Crystal record: TlInH2S2 (P-1)

TlInH2S2 was derived from InHS (P-1) by replacing 50% of the In by Tl in an ordered pattern.

How was it computed?
The geometry is from rVV10 (our DFT code, 420 eV cutoff) under symmetry constraints. Values from the hybrid HSE06+D3(BJ) (our DFT code) follow a separate relaxation.

Computing times, on virtual CPUs of a shared AMD EPYC server
Method | k-points | One run
rVV10 (our DFT code) | 7×4×3 | 70 s on 1 CPU
r2SCAN+D3(BJ) (our DFT code) | 7×4×3 | 42 s on 1 CPU
B3LYP (VASP) | 4×3×2 | not given
HSE06+D3(BJ) (our DFT code) | 4×3×2 | 59 s on 1 CPU
One run is the wall time to compute the 12-atom cell from scratch, at fixed geometry with those k-points, plus any analysis of its bands, orbitals and charges, which differs between methods. Semilocal runs correct the energies, forces and stresses of HSE06+D3(BJ) (our DFT code) for a coarse k-mesh, and a single run's time leaves them out.

Spin-orbit coupling is left out of the properties listed below, though the crystal holds Tl. The formation energy's elemental references include the S8 molecule. HSE06+D3(BJ) (our DFT code): In tests on layered crystals, this functional made a layer's own lattice about 1% too small, and put the layers about 3% too close. The HSE06+D3(BJ) k-mesh is coarse, which can put its gap about 0.05 eV off. The geometry comes from the rVV10 functional, which tends to make lattice constants too large, by up to about 3%.

Where are the atoms?
data_TlInH2S2
_symmetry_space_group_name_H-M 'P-1'
_symmetry_Int_Tables_number 2
_cell_length_a 3.997
_cell_length_b 6.959
_cell_length_c 10.844
_cell_angle_alpha 71.91
_cell_angle_beta 80.69
_cell_angle_gamma 89.94
loop_
_atom_site_label
_atom_site_fract_x
_atom_site_fract_y
_atom_site_fract_z
H1 0.5659 0.5133 0.0176
H2 0.0709 0.0317 0.0042
S1 0.1368 0.4691 0.7575
S2 0.3647 0.0565 0.2387
In1 0.1703 0.1678 0.6809
Tl1 0.2976 0.3113 0.3933

What does the calculation predict?
Property | Method and value
Band gap (eV) | rVV10 gives 0.93, HSE06+D3(BJ) gives 2.06
Formation energy (eV/atom) | rVV10 gives −0.272, HSE06+D3(BJ) gives −0.312
Volume per atom (Å³) | rVV10 gives 23.55, HSE06+D3(BJ) gives 21.93
Bulk modulus (GPa) | rVV10 gives 13

In rVV10 the valence edge is mainly S p; the conduction edge is mainly S p and In s.

What is known of its stability?
At 0 K, rVV10 finds no imaginary vibration at the zone centre, though local-orbital LDA in the program CP2K finds a vibration that is very soft or unstable. Its rVV10 energy of mixing from InHS and TlHS in the P-1 structure is −22 meV/atom.